Relaxed structures: Pb3CdS4

In Pb3CdS4, one Cd atom in 4 was replaced by Ga or In. All runs used one cell of 32 atoms, in which the atoms and the lattice relaxed.

Ga substituting for Cd in Pb3CdS4 (R-3m), 1 in 4, relaxed in PBE (VASP):
{"group": "R-3m", "cell": {"a": 8.298, "c": 40.698}, "sites": [["Cd", "9e", 0, 0.5, 0], ["Ga", "3a", 0, 0, 0], ["Pb", "3b", 0, 0, 0.5], ["Pb", "6c", 0, 0, 0.2552], ["Pb", "9d", 0, 0.5, 0.5], ["Pb", "18h", 0, 0.5, 0.7466], ["S", "6c", 0, 0, 0.123], ["S", "6c", 0, 0, 0.3682], ["S", "18h", 0.0017, 0.5008, 0.8768], ["S", "18h", 0.004, 0.502, 0.6307]]}

In substituting for Cd in Pb3CdS4 (R-3m), 1 in 4, relaxed in PBE (VASP):
{"group": "R-3m", "cell": {"a": 8.326, "c": 40.841}, "sites": [["Cd", "9e", 0, 0.5, 0], ["In", "3a", 0, 0, 0], ["Pb", "3b", 0, 0, 0.5], ["Pb", "6c", 0, 0, 0.2543], ["Pb", "9d", 0, 0.5, 0.5], ["Pb", "18h", 0.0019, 0.5009, 0.2528], ["S", "6c", 0, 0, 0.1231], ["S", "6c", 0, 0, 0.3687], ["S", "18h", 0.0001, 0.5001, 0.8765], ["S", "18h", 0.0027, 0.5013, 0.37]]}
